Magnetic moments of MgNi2Ge2O8 (P-3c1)

The starting structure is that of CaAl2Si2O8 (P-3c1), with Al replaced by Ni, Si replaced by Ge, and Ca replaced by Mg.

VASP relaxed the atoms and the lattice in PBE+U, with PBE PAW potentials (O, Mg, Ni_pv, Ge_d), a 520 eV cutoff, Gaussian smearing of 0.05 eV, U = 6.2 eV on Ni d and 5×5×2 k-points along the computed cell's own vectors. r2SCAN was run once at that geometry, with no U, from the same starting spins. The spins are collinear and spin–orbit coupling is left out, so no moment has an orbital part. An atom's moment is the part within a sphere round it, so the atoms' moments needn't add up to the cell's. In a test, such moments on V to Ni lay typically 0.2 to 0.4 μB from measured ordered moments. In a test, a search of spin orders like the one below ended with antiparallel spins for three in four known antiferromagnets, and with parallel ones for seven in eight ferromagnets.

Computing times, on virtual CPUs of a shared server
Method | k-points | Work | Runs | Total CPU time
PBE+U (VASP) | 5×5×2 | 1 cell of 26 atoms, relaxed | 14 | 7.7 h
r2SCAN (VASP) | 5×5×2 | 1 cell of 26 atoms, fixed geometry | 1 | 76 min
A total includes any relaxation, mostly from another method's geometry, and further runs for band edges, spin states, other properties or references, whose cells and meshes can differ.

The PBE+U formation energy is against the pure elements, each relaxed by the same method but with no U on Ni. It includes the fitted corrections of Wang et al. (2021) that the Materials Project uses: −0.687 eV for each O and −2.541 eV for each Ni. In a test on known compounds, such values lay typically 0.05 eV per atom from measured enthalpies, and over 0.18 in one case of ten. It doesn't show whether the crystal is stable against other compounds.

The crystal is trigonal (P-3c1). Its 26-atom cell in POSCAR format:
MgNi2Ge2O8
1.0
5.1993 0 0
-2.5997 4.5027 0
0 0 14.52
O Mg Ni Ge
16 2 4 4
Direct
0.9934 0.6576 0.415
0.3424 0.3358 0.415
0.6642 0.0066 0.415
0.0066 0.3424 0.585
0.6576 0.6642 0.585
0.3358 0.9934 0.585
0.9934 0.3358 0.915
0.6642 0.6576 0.915
0.3424 0.0066 0.915
0.0066 0.6642 0.085
0.3358 0.3424 0.085
0.6576 0.9934 0.085
0.3333 0.6667 0.244
0.6667 0.3333 0.256
0.6667 0.3333 0.756
0.3333 0.6667 0.744
0 0 0.5
0 0 0
0.3333 0.6667 0.365
0.6667 0.3333 0.635
0.3333 0.6667 0.865
0.6667 0.3333 0.135
0.6667 0.3333 0.3762
0.3333 0.6667 0.6238
0.6667 0.3333 0.8762
0.3333 0.6667 0.1238

Spin moments in μB, in the same order of atoms:
PBE+U: 0.13 0.13 0.13 −0.13 −0.13 −0.13 0.13 0.13 0.13 −0.13 −0.13 −0.13 0.23 −0.23 −0.23 0.23 0.00 0.00 2.10 −2.10 2.10 −2.10 −0.02 0.02 −0.02 0.02
r2SCAN: 0.16 0.16 0.16 −0.16 −0.16 −0.16 0.16 0.16 0.16 −0.16 −0.16 −0.16 0.27 −0.27 −0.27 0.27 0.00 0.00 1.96 −1.96 1.96 −1.96 −0.02 0.02 −0.02 0.02

Property | Method and value
Net spin moment of the 26-atom cell | PBE+U gives 0.00 μB, r2SCAN gives 0.00 μB
Formation energy | PBE+U gives −1.691 eV/atom
Volume | PBE+U gives 13.07 Å³ per atom

In PBE+U the state given has antiparallel spins that cancel, and a gap at the computed k-points. Its spins started with sizes of 1 μB on Ni. The crystal was first relaxed from a start with parallel spins, and two other patterns of signs were then tried at that geometry. The lower lay 5 meV per atom of Ni below the first state, so it was relaxed in its turn and is the one given. The first had parallel spins, with a net moment of 12.00 μB for this cell. So small a difference leaves the true order open. The relaxation kept the symmetry of the atoms and their starting spins. Any distortions of under 0.02 Å were then averaged out.